Crystal record: MnFeCo2Ni (Fmm2)

The starting structure is that of MnFe4 (Fmmm), with 1/2 of the Fe replaced by Co and 1/4 of the Fe replaced by Ni in one ordered arrangement.

How was it computed?
The geometry is from PBEsol (VASP, 500 eV cutoff) under symmetry constraints. Single-point runs followed with r2SCAN (VASP). Values from the machine-learned potential SevenNet-0 follow a separate relaxation.

Computing times, on virtual CPUs of a shared Intel Xeon server
Method | k-points | One run
PBEsol (VASP) | 16×16×16 | not given
r2SCAN (VASP) | 16×16×16 | not given
SevenNet-0 | n/a | under 1 s on 1 CPU
PBEsol+DMFT (w2dynamics) | 16×16×16 | 15 min on 16 CPUs
One run is the wall time to compute the 5-atom cell from scratch, at fixed geometry with those k-points, plus any analysis of its bands, orbitals and charges, which differs between methods. DMFT's k-points and times are for primitive cells, which can have fewer atoms, and one run covers its bands and all the iterations of its loop.

A machine-learned potential finds that this structure, once disturbed, distorts and gains at least 16 meV per atom. The formation energy's elemental references include antiferromagnetic fcc Mn. The density of states is a broadened average over interpolated bands, and can be 20% or more from the value at the Fermi level itself. The spins were started parallel, and another order may lie lower. The k-mesh alone can make changes of about 3% in the density of states, so its trend here is hardly resolved.

Where are the atoms?
{"space_group": "Fmm2 (No. 42)", "abc_angstrom": [2.793, 3.885, 19.594], "angles": [90, 90, 90], "sites": [["Mn", "4a", 0, 0, 0.9995], ["Fe", "4a", 0, 0, 0.6005], ["Co", "4a", 0, 0, 0.2006], ["Co", "4a", 0, 0, 0.3994], ["Ni", "4a", 0, 0, 0.8]]}

What does the calculation predict?
Property | Method and value
Formation energy (eV/atom) | PBEsol gives 0.104, SevenNet-0 gives 0.044
Spin moment per atom (μB) | PBEsol gives 1.46, r2SCAN gives 1.95
Volume per atom (Å³) | PBEsol gives 10.63, SevenNet-0 gives 10.78
Density of states at E_F (states/eV per atom) | PBEsol gives 1.49, r2SCAN gives 0.89

It has no band gap in PBEsol, and the states at the Fermi level are mainly Co d and Mn d. The force field MEAM has no result, as it relaxes the parent to another structure. Dynamical mean-field theory (PBEsol+DMFT in w2dynamics; U = 7.3 eV and J = 0.88 eV on Co d; U = 6.6 eV and J = 0.82 eV on Fe d; U = 6 eV and J = 0.76 eV on Mn d; U = 8.5 eV and J = 0.93 eV on Ni d) describes the paramagnet at 600 K. Such results depend on U and J. The paramagnet is a bad metal, in which d electrons of Fe scatter too strongly to form quasiparticles, so it has no mass enhancement. It has unscreened d moments of up to 1.7 μB.

What is known of its stability?
At 0 K, SevenNet-0 finds it unstable, with imaginary vibration at the zone centre (down to 101i cm⁻¹). In PBEsol it is unstable against its elements.